TiHfAu (P-3m1)

This crystal was derived from TiNbAu (P-3m1) by replacing Nb by Hf.

How was it computed?
Structure relaxed by r2SCAN in our DFT code. Relaxed separately: the hybrid HSE06 (our DFT code).

Computing times, on virtual CPUs of a shared AMD EPYC server
Method | k-points | One run
r2SCAN (our DFT code) | 9×9×6 | 56 s on 1 CPU
r2SCAN+rVV10 (VASP) | 9×9×6 | not given
HSE06 (our DFT code) | 7×7×5 | 48 s on 4 CPUs
PBEsol+DMFT (w2dynamics) | 10×10×8 | not given
One run is the wall time to compute the 6-atom cell from scratch, at fixed geometry with those k-points, plus any analysis of its bands, orbitals and charges, which differs between methods. DMFT's k-points and times are for primitive cells, which can have fewer atoms, and one run covers its bands and all the iterations of its loop.

The plasma energy is the unscreened one, from the bands' slopes on the Fermi surface, which was sampled on a fine grid of its own, and not on the k-mesh. It is not the plasmon's energy, which is shifted by transitions between bands. Among metals that have been measured, Drude fits to optical data mostly come within 10% of such values for simple and noble metals. They are up to about 40% lower for transition metals and their compounds, and lower still for strongly correlated ones. The mean over directions is a root mean square. Spin-orbit coupling can matter with Au and Hf: in tests on metals with 5d elements, it lowered the plasma energy by 5% typically and 17% at most. The product ρλ of resistivity and mean free path follows from the Fermi surface alone, which was sampled on a fine grid of its own, and not on the k-mesh. It assumes one mean free path λ for all electrons, and gives neither ρ nor λ by itself. The smaller it is, the less resistivity a thin film's or wire's surfaces add. As a guide to real films it is rough: among metals that have been measured, fits to resistivity against thickness match it for some, and are larger for most, at times tenfold. The mean over directions is a harmonic one. Spin-orbit coupling can matter with Au and Hf: in tests on W and Pt, it raised ρλ by 10 to 25%. HSE06 tends to make a metal's bands too wide and its moments too large, so a GGA is often nearer to measurement.

What does the calculation predict?
Formation energy (eV/atom): r2SCAN gives −0.189, HSE06 gives −0.121
Volume per atom (Å³): r2SCAN gives 18.12, HSE06 gives 18.28
Drude plasma energy (mean over directions), in eV: r2SCAN gives 3.38
Resistivity times mean free path, ρλ (mean over directions), in 10⁻¹⁶ Ω m²: r2SCAN gives 13.0

It has no band gap in r2SCAN, and the states at the Fermi level are mainly Hf d and Ti d. It has none in HSE06 either. Dynamical mean-field theory (PBEsol+DMFT in w2dynamics; U = 3.7 eV and J = 0.57 eV on Ti d) describes the paramagnet at 600 K. Such results depend on U and J. The paramagnet is a Fermi liquid. It has a mass enhancement of 1.1 and no large unscreened d moment.

What is known of its stability?
At 0 K, r2SCAN finds no imaginary vibration in a supercell of 108 atoms, though the machine-learned potential PET-OMAD-S finds almost no stiffness against one strain.

Where are the atoms?
The crystal is trigonal (P-3m1). Its primitive cell in extended XYZ format, in Å:
6
Lattice="4.701 0 0 -2.3505 4.0711 0 0 0 5.68" pbc="T T T"
Ti 0 0 1.384
Ti 0 0 4.296
Hf 0 2.714 0.511
Hf 2.35 1.357 5.169
Au 0 2.714 3.391
Au 2.35 1.357 2.289